Monoclinic In5GaSb2As4 from first principles

This crystal was modelled from In5GaP2As4 (Pm; itself made from InAs by substitution) by replacing P by Sb.

Structure relaxed by PBE in the program VASP. Relaxed separately: the machine-learned potential MACE-MPA-0.

Computing times, on virtual CPUs of a shared server
Method | k-points | One run
PBE (VASP) | 3×6×2 | 4 min on 1 CPU
mBJ (VASP) | 3×6×2 | 4.6 min on 2 CPUs
HSE06 (VASP) | 2×3×1 | 4.5 min on 2 CPUs
MACE-MPA-0 | n/a | under 1 s on 1 CPU
One run is the wall time to compute the 12-atom cell from scratch, at fixed geometry with those k-points, plus any analysis of its bands, orbitals and charges, which differs between methods.

Method | Formation energy (eV/atom) | Volume per atom (Å³) | Bulk modulus (GPa)
PBE | −0.199 | 30.79 | n/a
MACE-MPA-0 | −0.202 | 30.72 | 47

It has no band gap in PBE.

At 0 K, MACE-MPA-0 finds no imaginary vibration in a supercell of 24 atoms.

The crystal is monoclinic (Pm). Its primitive cell in extended XYZ format, in Å:
12
Lattice="-7.6913 0 -0.0097 0 4.4301 0 -0.0137 0 -10.8448" pbc="T T T"
Sb -1.263 2.215 -3.581
Sb -2.684 0 -7.388
Ga -3.967 2.215 -8.268
As -7.673 0 -10.801
As -3.902 2.215 -10.777
As -5.151 0 -3.578
As -6.287 2.215 -7.284
In -1.296 2.215 -0.729
In -5.128 0 -0.883
In -6.294 2.215 -4.583
In -7.59 0 -8.136
In -2.694 0 -4.55

Ga has 2 As at 2.51 to 2.52 and 2 Sb at 2.71 Å.